Relaxed structures: SnO2

Biaxial strain was applied to SnO2 in the (001) plane. Positive strain is tensile. The atoms and the rest of the lattice relaxed, so that the only stress is the imposed one.

SnO2 (P42/mnm), +0.8% biaxial strain in the (001) plane, relaxed in PBEsol (VASP):
{"group": "P4_2/mnm", "cell": {"a": 4.811, "c": 3.199}, "sites": [["O", "4f", 0.1937, 0.8063, 0.5], ["Sn", "2a", 0, 0, 0]]}

SnO2 (P42/mnm), +1.6% biaxial strain in the (001) plane, relaxed in PBEsol (VASP):
{"group": "P4_2/mnm", "cell": {"a": 4.849, "c": 3.182}, "sites": [["O", "4f", 0.1936, 0.8064, 0.5], ["Sn", "2a", 0, 0, 0]]}

SnO2 (P42/mnm), +1.6% biaxial strain in the (001) plane, other dimensions held, relaxed in PBEsol (VASP):
{"group": "P4_2/mnm", "cell": {"a": 4.849, "c": 3.217}, "sites": [["O", "4f", 0.1932, 0.8068, 0.5], ["Sn", "2a", 0, 0, 0]]}
